Relaxed structures: Ba2TiSnO6

In Ba2TiSnO6, every Sn atom was replaced by Zr, Nb or Pb. Each began in the structure of Ba2TiSnO6, and the atoms and the lattice relaxed within its symmetry.

Ba2TiZrO6 (P4/mmm), unstable to distortion according to a learned potential, relaxed in PBE (VASP):
{"group": "P4/mmm", "cell": {"a": 4.153, "c": 8.235}, "sites": [["Ba", "2h", 0.5, 0.5, 0.2394], ["O", "2e", 0, 0.5, 0.5], ["O", "2f", 0, 0.5, 0], ["O", "2g", 0, 0, 0.2383], ["Ti", "1a", 0, 0, 0], ["Zr", "1b", 0, 0, 0.5]]}

Ba2TiPbO6 (P4/mmm), unstable to distortion according to a learned potential, relaxed in PBE (VASP):
{"group": "P4/mmm", "cell": {"a": 4.206, "c": 8.363}, "sites": [["Ba", "2h", 0.5, 0.5, 0.2358], ["O", "2e", 0, 0.5, 0.5], ["O", "2f", 0, 0.5, 0], ["O", "2g", 0, 0, 0.2307], ["Pb", "1b", 0, 0, 0.5], ["Ti", "1a", 0, 0, 0]]}
